Computed properties of Pt5Al (C2/m)

The starting structure is a calculated one from the Alexandria database (agm002197438).

How was it computed?
Our DFT code relaxed the cell in r2SCAN, with our DFT code's soft PAW datasets, plane waves to 500 eV, Gaussian smearing of 0.1 eV. That geometry also served for the hybrid HSE06 (our DFT code). A copy was also relaxed with PBEsol (our DFT code) and the machine-learned potential SevenNet-l3i5.

Computing times, on virtual CPUs of a shared AMD EPYC server
Method | k-points | One run
r2SCAN (our DFT code) | 14×8×14 | 97 s on 2 CPUs
r2SCAN (VASP) | 14×8×14 | not given
PBEsol (our DFT code) | 14×8×14 | 2.1 min on 1 CPU
r2SCAN+SOC (our DFT code) | 14×8×14 | 79 s on 6 CPUs
HSE06 (our DFT code) | 13×8×13 | 53 s on 16 CPUs
HISS (our DFT code) | 13×8×13 | 50 s on 16 CPUs
SevenNet-l3i5 | n/a | under 1 s on 1 CPU
One run is the wall time to compute the 6-atom cell from scratch, at fixed geometry with those k-points, plus any analysis of its bands, orbitals and charges, which differs between methods.

HSE06 tends to make a metal's bands too wide and its moments too large, so a GGA is often nearer to measurement. The density of states is a broadened average over interpolated bands, and can be 20% or more from the value at the Fermi level itself.

Where are the atoms?
data_Pt5Al
_symmetry_space_group_name_H-M 'C2/m'
_symmetry_Int_Tables_number 12
_cell_length_a 11.892
_cell_length_b 2.818
_cell_length_c 5.552
_cell_angle_alpha 90
_cell_angle_beta 104.76
_cell_angle_gamma 90
loop_
_atom_site_label
_atom_site_fract_x
_atom_site_fract_y
_atom_site_fract_z
Al1 0 0 0.5
Pt1 0 0 0
Pt2 0.6643 0 0.3331
Pt3 0.3436 0 0.1819

What does the calculation predict?
Formation energy (eV/atom): r2SCAN gives −0.457, PBEsol gives −0.434, SevenNet-l3i5 gives −0.431
Volume per atom (Å³): r2SCAN gives 14.99, PBEsol gives 14.77, SevenNet-l3i5 gives 15.34
Bulk modulus (GPa): PBEsol gives 258, SevenNet-l3i5 gives 233
Density of states at E_F (states/eV per atom): r2SCAN gives 0.77, HSE06 gives 0.59, PBEsol gives 0.81
Shear modulus (GPa): PBEsol gives 77, SevenNet-l3i5 gives 50
Debye temperature from elasticity (K): PBEsol gives 276, SevenNet-l3i5 gives 227
Highest phonon at Γ (cm⁻¹): PBEsol gives 292, SevenNet-l3i5 gives 306

It has no band gap in r2SCAN, and the states at the Fermi level are mainly Pt d. It has none in HSE06 or HISS either.

What is known of its stability?
At 0 K, PBEsol finds no imaginary vibration at the zone centre.